Relaxed structures: In3PSb2

Films of In3PSb2 with (11-20) faces were cut to different thicknesses. Each has the bulk's composition, and bare surfaces. Indices refer to the conventional cell of the ordered crystal (P3m1). On the cubic axes of the simpler crystal in which P and Sb aren't told apart, (11-20) is of the type {110}. The in-plane lattice was held at the bulk's, and all atoms relaxed.

In3PSb2 (P3m1), relaxed in PBE (Quantum ESPRESSO):
{"group": "P3m1", "cell": {"a": 4.533, "c": 11.132}, "sites": [["In", "1a", 0, 0, 0.3519], ["In", "1b", "1/3", "2/3", 0.001], ["In", "1c", "2/3", "1/3", 0.6488], ["P", "1a", 0, 0, 0.5842], ["Sb", "1b", "1/3", "2/3", 0.2571], ["Sb", "1c", "2/3", "1/3", 0.907]]}

The (11-20) surface of In3PSb2 (P3m1), 4.5 Å film, relaxed in PBE (Quantum ESPRESSO):
12
Lattice="11.1312 0 0 0 7.8523 0 0 0 15.2668" pbc="T T F"
Sb 8.432 4.2 6.047
Sb 1.11 1.427 6.083
P 4.795 6.745 6.536
In 10.997 3.731 7.24
In 3.661 1.055 7.323
In 7.181 6.398 7.378
In 7.181 2.472 7.889
In 3.661 4.981 7.944
In 10.997 7.657 8.027
P 4.795 2.819 8.731
Sb 8.432 0.274 9.22
Sb 1.11 5.354 9.184

The (11-20) surface of In3PSb2 (P3m1), 6.8 Å film, relaxed in PBE (Quantum ESPRESSO):
18
Lattice="11.1312 0 0 0 7.8523 0 0 0 17.5337" pbc="T T F"
Sb 1.044 1.236 6.12
Sb 8.182 3.846 6.124
P 4.639 6.601 6.503
In 10.955 3.711 6.831
In 7.145 6.368 6.906
In 3.75 1.113 7.033
Sb 8.48 0.23 8.767
In 0.26 0.31 8.767
P 4.755 2.812 8.767
In 7.391 2.904 8.767
Sb 1.088 5.397 8.767
In 3.992 5.413 8.767
In 3.75 1.113 10.501
In 7.145 6.368 10.628
In 10.955 3.711 10.703
P 4.639 6.601 11.03
Sb 1.044 1.236 11.414
Sb 8.182 3.846 11.409

The (11-20) surface of In3PSb2 (P3m1), 9.1 Å film, relaxed in PBE (Quantum ESPRESSO):
24
Lattice="11.1312 0 0 0 7.8523 0 0 0 19.8005" pbc="T T F"
Sb 1.071 1.25 6.047
Sb 8.217 3.883 6.023
P 4.612 6.596 6.583
In 10.939 3.65 6.924
In 7.104 6.299 7.024
In 3.679 1.072 7.227
In 0.113 0.158 8.529
In 7.341 2.786 8.541
In 3.951 5.328 8.741
Sb 1.064 5.329 8.847
Sb 8.388 0.148 8.862
P 4.743 2.762 8.87
Sb 8.388 4.074 10.938
P 4.743 6.688 10.93
Sb 1.064 1.403 10.954
In 3.951 1.402 11.059
In 0.113 4.084 11.272
In 7.341 6.712 11.259
In 3.679 4.999 12.573
In 7.104 2.373 12.777
In 10.939 7.577 12.877
P 4.612 2.67 13.218
Sb 1.071 5.176 13.753
Sb 8.217 7.809 13.778
